Trigonal ZrWAlC from first principles

This crystal was modelled from ZrWAlC (P-6m2; itself made from Nb2AlC by substitution) by rearranging the Zr and W atoms into a pattern of space group P3m1.

We optimised the atoms and lattice with plane-wave r2SCAN in VASP, keeping the symmetry. For comparison we relaxed it with the machine-learned potential SevenNet-l3i5.

Computing times, on virtual CPUs of a shared server
Method | k-points | One run
r2SCAN (VASP) | 11×11×1 | not given
r2SCAN (GPAW) | 11×11×1 | 3.5 min on 8 CPUs
rSCAN (VASP) | 11×11×1 | not given
SevenNet-l3i5 | n/a | 1 s on 1 CPU
One run is the wall time to compute the 16-atom cell from scratch, at fixed geometry with those k-points, plus any analysis of its bands, orbitals and charges, which differs between methods.

The density of states is a broadened average over interpolated bands, and can be 20% or more from the value at the Fermi level itself. The formation energy's elemental references include diamond-cubic C.

The crystal is trigonal (P-3m1). Its primitive cell in fractional coordinates:
a, b, c = 3.154, 3.154, 27.879 Å; α, β, γ = 90°, 90°, 120°
C 0 0 0.3752
C 0 0 0.8748
C 0 0 0.125
C 0 0 0.625
Al 0.3333 0.6667 0.2589
Al 0.3333 0.6667 0.7409
Al 0.6667 0.3333 0.9911
Al 0.6667 0.3333 0.5091
Zr 0.3333 0.6667 0.4241
Zr 0.3333 0.6667 0.0776
Zr 0.6667 0.3333 0.1724
Zr 0.6667 0.3333 0.8259
W 0.3333 0.6667 0.9151
W 0.3333 0.6667 0.5842
W 0.6667 0.3333 0.6658
W 0.6667 0.3333 0.3349

Method | Formation energy (eV/atom) | Volume per atom (Å³) | Bulk modulus (GPa) | Density of states within 0.4 eV of E_F (states/eV per atom)
r2SCAN | −0.399 | 15.01 | n/a | 0.37
SevenNet-l3i5 | −0.303 | 15.45 | 105 | n/a

It has no band gap in r2SCAN, and the states at the Fermi level are mainly W d and Zr d.

At 0 K, SevenNet-l3i5 finds no imaginary vibration in a supercell of 64 atoms. In r2SCAN another ordering, of space group P3m1, lies 19 meV/atom lower.